Crystal record: Nb2SnMoSe8 (Pmm2)

This crystal was built from Nb2WMoSe8 (Pmm2; itself made from WSe2 by substitution) by replacing W by Sn.

How was it computed?
r2SCAN+D3(BJ): meta-GGA DFT (VASP), gave the structure
rev-vdW-DF2: plane-wave DFT (VASP), relaxed for itself

Computing times, on virtual CPUs of a shared Intel Xeon server
Method | k-points | One run
r2SCAN+D3(BJ) (VASP) | 9×2×5 | 5 min on 2 CPUs
rev-vdW-DF2 (VASP) | 9×2×5 | 2.9 min on 4 CPUs
SCAN (VASP) | 9×2×5 | 7.3 min on 2 CPUs
One run is the wall time to compute the 12-atom cell from scratch, at fixed geometry with those k-points, plus any analysis of its bands, orbitals and charges, which differs between methods.

A machine-learned potential finds that this structure, once disturbed, distorts and gains at least 16 meV per atom. The density of states is a broadened average over interpolated bands, and can be 20% or more from the value at the Fermi level itself.

Where are the atoms?
The crystal is orthorhombic (Pmm2). Its primitive cell in extended XYZ format, in Å:
12
Lattice="3.4546 0 0 0 0 -12.7524 0 6.2367 0" pbc="T T T"
Se 1.727 5.048 -8.031
Se 1.727 1.037 -1.666
Se 1.727 5.048 -4.722
Se 1.727 1.037 -11.086
Se 0 2.268 -8.051
Se 0 4.141 -1.609
Se 0 2.268 -4.702
Se 0 4.141 -11.144
Nb 1.727 5.262 0
Nb 0 2.031 0
Mo 0 4.16 -6.376
Sn 1.727 0.979 -6.376

What does the calculation predict?
Formation energy (eV/atom): r2SCAN+D3(BJ) gives −0.622, rev-vdW-DF2 gives −0.544
Volume per atom (Å³): r2SCAN+D3(BJ) gives 22.90, rev-vdW-DF2 gives 22.71
Density of states within 0.4 eV of E_F (states/eV per atom): r2SCAN+D3(BJ) gives 0.58, rev-vdW-DF2 gives 0.64

It has no band gap in r2SCAN+D3(BJ), and the states at the Fermi level are mainly Nb d and Se p. The tight-binding model GFN1-xTB has no result, as it relaxes the crystal to another structure.